Relaxed structures: Mg3Zr2

Biaxial strain was applied to Mg3Zr2 in the (0001) plane. Positive strain is tensile. Indices refer to the conventional cell of the ordered crystal (R-3m). On the cubic axes of the simpler crystal in which Mg and Zr aren't told apart, (0001) is of the type {111}. The atoms and the rest of the lattice relaxed, so that the only stress is the imposed one.

Mg3Zr2 (R-3m), relaxed in rVV10 (VASP):
{"group": "R-3m", "cell": {"a": 3.226, "c": 38.765}, "sites": [["Mg", "3a", 0, 0, 0], ["Mg", "6c", 0, 0, 0.3997], ["Zr", "6c", 0, 0, 0.1988]]}

Mg3Zr2 (R-3m), relaxed in OFR2 (VASP):
{"group": "R-3m", "cell": {"a": 3.193, "c": 38.53}, "sites": [["Mg", "3a", 0, 0, 0], ["Mg", "6c", 0, 0, 0.3998], ["Zr", "6c", 0, 0, 0.1985]]}

Mg3Zr2 (R-3m), relaxed in LDA (SIESTA):
{"group": "R-3m", "cell": {"a": 3.139, "c": 38.332}, "sites": [["Mg", "3a", 0, 0, 0], ["Mg", "6c", 0, 0, 0.4001], ["Zr", "6c", 0, 0, 0.1986]]}

Mg3Zr2 (R-3m), +1% biaxial strain in the (0001) plane, relaxed in r2SCAN (our DFT code):
{"group": "R-3m", "cell": {"a": 3.259, "c": 38.678}, "sites": [["Mg", "3a", 0, 0, 0], ["Mg", "6c", 0, 0, 0.4001], ["Zr", "6c", 0, 0, 0.1982]]}

Mg3Zr2 (R-3m), +1% biaxial strain in the (0001) plane, relaxed in PBEsol (our DFT code):
{"group": "R-3m", "cell": {"a": 3.217, "c": 38.472}, "sites": [["Mg", "3a", 0, 0, 0], ["Mg", "6c", 0, 0, 0.4006], ["Zr", "6c", 0, 0, 0.1981]]}

Mg3Zr2 (R-3m), +1% biaxial strain in the (0001) plane, relaxed in rVV10 (VASP):
{"group": "R-3m", "cell": {"a": 3.258, "c": 38.591}, "sites": [["Mg", "3a", 0, 0, 0], ["Mg", "6c", 0, 0, 0.3998], ["Zr", "6c", 0, 0, 0.1987]]}

Mg3Zr2 (R-3m), +1% biaxial strain in the (0001) plane, relaxed in OFR2 (VASP):
{"group": "R-3m", "cell": {"a": 3.224, "c": 38.371}, "sites": [["Mg", "3a", 0, 0, 0], ["Mg", "6c", 0, 0, 0.3999], ["Zr", "6c", 0, 0, 0.1984]]}

Mg3Zr2 (R-3m), +1% biaxial strain in the (0001) plane, relaxed in HSE06 (our DFT code):
{"group": "R-3m", "cell": {"a": 3.273, "c": 38.652}, "sites": [["Mg", "3a", 0, 0, 0], ["Mg", "6c", 0, 0, 0.4006], ["Zr", "6c", 0, 0, 0.1978]]}

Mg3Zr2 (R-3m), +2% biaxial strain in the (0001) plane, relaxed in r2SCAN (our DFT code):
{"group": "R-3m", "cell": {"a": 3.291, "c": 38.552}, "sites": [["Mg", "3a", 0, 0, 0], ["Mg", "6c", 0, 0, 0.4002], ["Zr", "6c", 0, 0, 0.1981]]}

Mg3Zr2 (R-3m), +2% biaxial strain in the (0001) plane, relaxed in PBEsol (our DFT code):
{"group": "R-3m", "cell": {"a": 3.249, "c": 38.305}, "sites": [["Mg", "3a", 0, 0, 0], ["Mg", "6c", 0, 0, 0.4006], ["Zr", "6c", 0, 0, 0.198]]}

Mg3Zr2 (R-3m), +2% biaxial strain in the (0001) plane, relaxed in rVV10 (VASP):
{"group": "R-3m", "cell": {"a": 3.291, "c": 38.43}, "sites": [["Mg", "3a", 0, 0, 0], ["Mg", "6c", 0, 0, 0.3999], ["Zr", "6c", 0, 0, 0.1986]]}

Mg3Zr2 (R-3m), +2% biaxial strain in the (0001) plane, relaxed in OFR2 (VASP):
{"group": "R-3m", "cell": {"a": 3.256, "c": 38.227}, "sites": [["Mg", "3a", 0, 0, 0], ["Mg", "6c", 0, 0, 0.4], ["Zr", "6c", 0, 0, 0.1983]]}

Mg3Zr2 (R-3m), +2% biaxial strain in the (0001) plane, relaxed in HSE06 (our DFT code):
{"group": "R-3m", "cell": {"a": 3.305, "c": 38.545}, "sites": [["Mg", "3a", 0, 0, 0], ["Mg", "6c", 0, 0, 0.4007], ["Zr", "6c", 0, 0, 0.1978]]}

Mg3Zr2 (R-3m), +3% biaxial strain in the (0001) plane, relaxed in r2SCAN (our DFT code):
{"group": "R-3m", "cell": {"a": 3.323, "c": 38.428}, "sites": [["Mg", "3a", 0, 0, 0], ["Mg", "6c", 0, 0, 0.4003], ["Zr", "6c", 0, 0, 0.198]]}

Mg3Zr2 (R-3m), +3% biaxial strain in the (0001) plane, relaxed in PBEsol (our DFT code):
{"group": "R-3m", "cell": {"a": 3.281, "c": 38.148}, "sites": [["Mg", "3a", 0, 0, 0], ["Mg", "6c", 0, 0, 0.4007], ["Zr", "6c", 0, 0, 0.1979]]}

Mg3Zr2 (R-3m), +3% biaxial strain in the (0001) plane, relaxed in rVV10 (VASP):
{"group": "R-3m", "cell": {"a": 3.323, "c": 38.275}, "sites": [["Mg", "3a", 0, 0, 0], ["Mg", "6c", 0, 0, 0.3999], ["Zr", "6c", 0, 0, 0.1985]]}

Mg3Zr2 (R-3m), +3% biaxial strain in the (0001) plane, relaxed in OFR2 (VASP):
{"group": "R-3m", "cell": {"a": 3.288, "c": 38.093}, "sites": [["Mg", "3a", 0, 0, 0], ["Mg", "6c", 0, 0, 0.4001], ["Zr", "6c", 0, 0, 0.1982]]}

Mg3Zr2 (R-3m), +3% biaxial strain in the (0001) plane, relaxed in HISS (our DFT code):
{"group": "R-3m", "cell": {"a": 3.346, "c": 38.571}, "sites": [["Mg", "3a", 0, 0, 0], ["Mg", "6c", 0, 0, 0.4008], ["Zr", "6c", 0, 0, 0.1977]]}

Mg3Zr2 (R-3m), +3% biaxial strain in the (0001) plane, relaxed in HSE06 (our DFT code):
{"group": "R-3m", "cell": {"a": 3.338, "c": 38.437}, "sites": [["Mg", "3a", 0, 0, 0], ["Mg", "6c", 0, 0, 0.4008], ["Zr", "6c", 0, 0, 0.1978]]}

Mg3Zr2 (R-3m), +3% biaxial strain in the (0001) plane, relaxed in LDA (SIESTA):
{"group": "R-3m", "cell": {"a": 3.233, "c": 37.762}, "sites": [["Mg", "3a", 0, 0, 0], ["Mg", "6c", 0, 0, 0.4003], ["Zr", "6c", 0, 0, 0.1981]]}

Mg3Zr2 (R-3m), +3% biaxial strain in the (0001) plane, other dimensions held, relaxed in r2SCAN (our DFT code):
{"group": "R-3m", "cell": {"a": 3.323, "c": 38.815}, "sites": [["Mg", "3a", 0, 0, 0], ["Mg", "6c", 0, 0, 0.4006], ["Zr", "6c", 0, 0, 0.1978]]}

Mg3Zr2 (R-3m), +3% biaxial strain in the (0001) plane, other dimensions held, relaxed in PBEsol (our DFT code):
{"group": "R-3m", "cell": {"a": 3.281, "c": 38.653}, "sites": [["Mg", "3a", 0, 0, 0], ["Mg", "6c", 0, 0, 0.4011], ["Zr", "6c", 0, 0, 0.1977]]}

Mg3Zr2 (R-3m), +3% biaxial strain in the (0001) plane, other dimensions held, relaxed in rVV10 (VASP):
{"group": "R-3m", "cell": {"a": 3.323, "c": 38.764}, "sites": [["Mg", "3a", 0, 0, 0], ["Mg", "6c", 0, 0, 0.4003], ["Zr", "6c", 0, 0, 0.1983]]}

Mg3Zr2 (R-3m), +3% biaxial strain in the (0001) plane, other dimensions held, relaxed in OFR2 (VASP):
{"group": "R-3m", "cell": {"a": 3.288, "c": 38.526}, "sites": [["Mg", "3a", 0, 0, 0], ["Mg", "6c", 0, 0, 0.4005], ["Zr", "6c", 0, 0, 0.198]]}

Mg3Zr2 (R-3m), +3% biaxial strain in the (0001) plane, other dimensions held, relaxed in HSE06 (our DFT code):
{"group": "R-3m", "cell": {"a": 3.338, "c": 38.759}, "sites": [["Mg", "3a", 0, 0, 0], ["Mg", "6c", 0, 0, 0.401], ["Zr", "6c", 0, 0, 0.1976]]}
